Relaxed structures: Cd2SSe

One point defect at a time was put into Cd2SSe: Se vacancy (site 3 of 3); Cd interstitial. The perfect cell has 36 atoms. Its lattice was held, and the atoms relaxed.

A neutral Se vacancy (site 3 of 3) in Cd2SSe (P3m1), 36-atom cell, relaxed in PBEsol (GPAW):
{"group": "P31m", "cell": {"a": 7.283, "c": 20.585}, "sites": [["Cd", "1a", 0, 0, 0.3166], ["Cd", "1a", 0, 0, 0.6655], ["Cd", "1a", 0, 0, 0.994], ["Cd", "2b", "1/3", "2/3", 0.0099], ["Cd", "2b", "1/3", "2/3", 0.3395], ["Cd", "2b", "1/3", "2/3", 0.66], ["Cd", "3c", 0, 0.658, 0.8261], ["Cd", "3c", 0, 0.6727, 0.4972], ["Cd", "3c", 0, 0.7275, 0.1831], ["S", "1a", 0, 0, 0.541], ["S", "2b", "1/3", "2/3", 0.5354], ["S", "3c", 0, 0.6632, 0.7019], ["S", "3c", 0, 0.6785, 0.3727], ["Se", "1a", 0, 0, 0.8674], ["Se", "2b", "1/3", "2/3", 0.2115], ["Se", "2b", "1/3", "2/3", 0.8785], ["Se", "3c", 0, 0.6798, 0.0529]]}

A neutral Cd interstitial in Cd2SSe (P3m1), 36-atom cell, relaxed in PBEsol (GPAW):
{"group": "P31m", "cell": {"a": 7.283, "c": 20.585}, "sites": [["Cd", "1a", 0, 0, 0.2773], ["Cd", "3c", 0, 0.32, 0.1646], ["Cd", "3c", 0, 0.3333, 0.8228], ["Cd", "3c", 0, 0.3368, 0.5093], ["Cd", "3c", 0, 0.6666, 0.9938], ["Cd", "3c", 0, 0.6675, 0.6662], ["Cd", "3c", 0, 0.6679, 0.3502], ["S", "3c", 0, 0.334, 0.7013], ["S", "3c", 0, 0.3437, 0.3869], ["S", "3c", 0, 0.6697, 0.5442], ["Se", "3c", 0, 0.3324, 0.0384], ["Se", "3c", 0, 0.6497, 0.2135], ["Se", "3c", 0, 0.6665, 0.8674]]}
